Relaxed structures: Ba2SrHf3O9

One point defect at a time was put into Ba2SrHf3O9: O vacancy (site 3 of 4); Hf vacancy (site 1 of 2); Ba vacancy. The perfect cell has 30 atoms. Its lattice was held, and the atoms relaxed.

Ba2SrHf3O9 (P2/m), relaxed in PBEsol (VASP):
{"group": "P2/m", "cell": {"a": 5.842, "b": 4.129, "c": 9.23, "beta": 108.45}, "sites": [["Ba", "2n", 0.1662, 0.5, 0.3324], ["Hf", "1a", 0, 0, 0], ["Hf", "2m", 0.3343, 0, 0.6686], ["O", "1b", 0, 0.5, 0], ["O", "1c", 0, 0, 0.5], ["O", "1g", 0.5, 0, 0.5], ["O", "2m", 0.1704, 0, 0.8357], ["O", "2m", 0.3344, 0, 0.1645], ["O", "2n", 0.3361, 0.5, 0.6722], ["Sr", "1e", 0.5, 0.5, 0]]}

A neutral O vacancy (site 3 of 4) in Ba2SrHf3O9 (P2/m), 30-atom cell, relaxed in PBEsol (VASP):
29
Lattice="-1.8493 5.5419 4.1291 1.8493 -5.5419 4.1291 7.381 5.5424 0" pbc="T T T"
Sr 0.922 -2.764 2.065
O 0.094 -0.226 2.065
Ba 2.744 0.918 2.065
O 5.716 1.926 2.065
O 1.971 3.723 2.065
Ba 4.616 4.617 2.065
O 0.902 1.847 3.997
O -0.022 4.598 3.979
O 5.537 6.482 3.951
O 4.627 9.222 3.979
Hf 3.671 -1.854 4.144
O 4.611 0.011 4.067
Hf 9.221 -0.003 4.126
Hf 1.822 3.688 4.115
Hf 7.372 5.539 4.132
Hf 3.701 7.392 4.107
Hf 5.55 1.85 4.151
O 3.699 2.764 4.189
O 2.762 5.553 4.192
O 2.751 -3.695 4.261
O 1.827 -0.944 4.279
O 7.386 0.94 4.307
O 6.476 3.68 4.279
Ba 2.753 0.92 6.194
Sr 8.272 2.754 6.194
O 1.658 3.645 6.194
Ba 4.616 4.616 6.194
O 7.255 5.764 6.194
O 3.699 2.764 8.198

A neutral Hf vacancy (site 1 of 2) in Ba2SrHf3O9 (P2/m), 30-atom cell, spin-polarized, relaxed in PBEsol (VASP):
{"group": "C2/m", "cell": {"a": 11.685, "b": 8.258, "c": 9.23, "beta": 108.45}, "sites": [["Ba", "8j", 0.0763, 0.2318, 0.3074], ["Hf", "2b", 0, 0.5, 0], ["Hf", "4i", 0.1631, 0.5, 0.6658], ["Hf", "4i", 0.1705, 0, 0.6643], ["O", "2c", 0, 0, 0.5], ["O", "2d", 0, 0.5, 0.5], ["O", "4g", 0, 0.2591, 0], ["O", "4i", 0.0856, 0.5, 0.837], ["O", "4i", 0.0908, 0, 0.8302], ["O", "4i", 0.164, 0.5, 0.1712], ["O", "4i", 0.1779, 0, 0.1607], ["O", "4i", 0.2418, 0, 0.4874], ["O", "8j", 0.1685, 0.2498, 0.6733], ["Sr", "4e", 0.25, 0.25, 0]]}

A neutral Ba vacancy in Ba2SrHf3O9 (P2/m), 30-atom cell, spin-polarized, relaxed in PBEsol (VASP):
29
Lattice="-1.8493 5.5419 4.1291 1.8493 -5.5419 4.1291 7.381 5.5424 0" pbc="T T T"
Hf 7.345 5.532 0.031
O 0.062 0.175 2.065
Ba 2.787 0.938 2.065
O 5.547 1.804 2.065
O 1.62 3.595 2.065
O 2.752 -3.691 4.012
O 7.435 1.012 3.98
O 1.831 -0.94 4.06
O 4.562 0.022 4.076
Hf 5.552 1.851 4.125
Hf 1.861 3.697 4.108
Hf 7.345 5.532 4.099
Hf 3.703 7.393 4.133
O 4.698 9.201 4.061
Hf 3.711 -1.845 4.15
O 0.903 1.851 4.246
O 3.66 2.713 4.214
O 6.548 3.659 4.198
O -0.018 4.602 4.199
O 2.713 5.564 4.182
O 5.586 6.554 4.278
O 0.075 -0.067 6.194
Ba 2.77 0.907 6.194
O 5.613 1.926 6.194
Sr -0.89 2.725 6.194
Sr 8.247 2.77 6.194
O 1.806 3.705 6.194
Ba 4.611 4.616 6.194
O 3.66 2.713 8.173
